Relaxed structures: SnGe3O8

A uniaxial stress strained SnGe3O8 along [010]. Positive strain is tensile. Indices refer to the conventional cell of the ordered crystal (Immm). On the tetragonal axes of the simpler crystal in which Ge and Sn aren't told apart, [010] is of the type <110>. The atoms and the rest of the lattice relaxed, so that the only stress is the imposed one.

SnGe3O8 (Immm), -0.8% uniaxial strain along [010], relaxed in PBEsol (VASP):
{"group": "Immm", "cell": {"a": 5.968, "b": 6.294, "c": 6.437}, "sites": [["Ge", "2a", 0, 0, 0], ["Ge", "4f", 0.2474, 0.5, 0], ["O", "4i", 0, 0, 0.3106], ["O", "4j", 0, 0.5, 0.1855], ["O", "8n", 0.2333, 0.1997, 0], ["Sn", "2b", 0, 0.5, 0.5]]}

SnGe3O8 (Immm), +0.8% uniaxial strain along [010], relaxed in PBEsol (VASP):
{"group": "Immm", "cell": {"a": 5.929, "b": 6.395, "c": 6.451}, "sites": [["Ge", "2a", 0, 0, 0], ["Ge", "4f", 0.2476, 0.5, 0], ["O", "4i", 0, 0, 0.3111], ["O", "4j", 0, 0.5, 0.185], ["O", "8n", 0.2334, 0.1993, 0], ["Sn", "2b", 0, 0.5, 0.5]]}

SnGe3O8 (Immm), +1.6% uniaxial strain along [010], relaxed in PBEsol (VASP):
{"group": "Immm", "cell": {"a": 5.911, "b": 6.446, "c": 6.458}, "sites": [["Ge", "2a", 0, 0, 0], ["Ge", "4f", 0.2477, 0.5, 0], ["O", "4i", 0, 0, 0.3114], ["O", "4j", 0, 0.5, 0.1848], ["O", "8n", 0.2334, 0.1991, 0], ["Sn", "2b", 0, 0.5, 0.5]]}

SnGe3O8 (Immm), +1.6% uniaxial strain along [010], other dimensions held, relaxed in PBEsol (VASP):
{"group": "Immm", "cell": {"a": 5.948, "b": 6.443, "c": 6.446}, "sites": [["Ge", "2a", 0, 0, 0], ["Ge", "4f", 0.2476, 0, 0.5], ["O", "4g", 0, 0.3112, 0], ["O", "4h", 0, 0.1846, 0.5], ["O", "8m", 0.2336, 0, 0.199], ["Sn", "2b", 0, 0.5, 0.5]]}
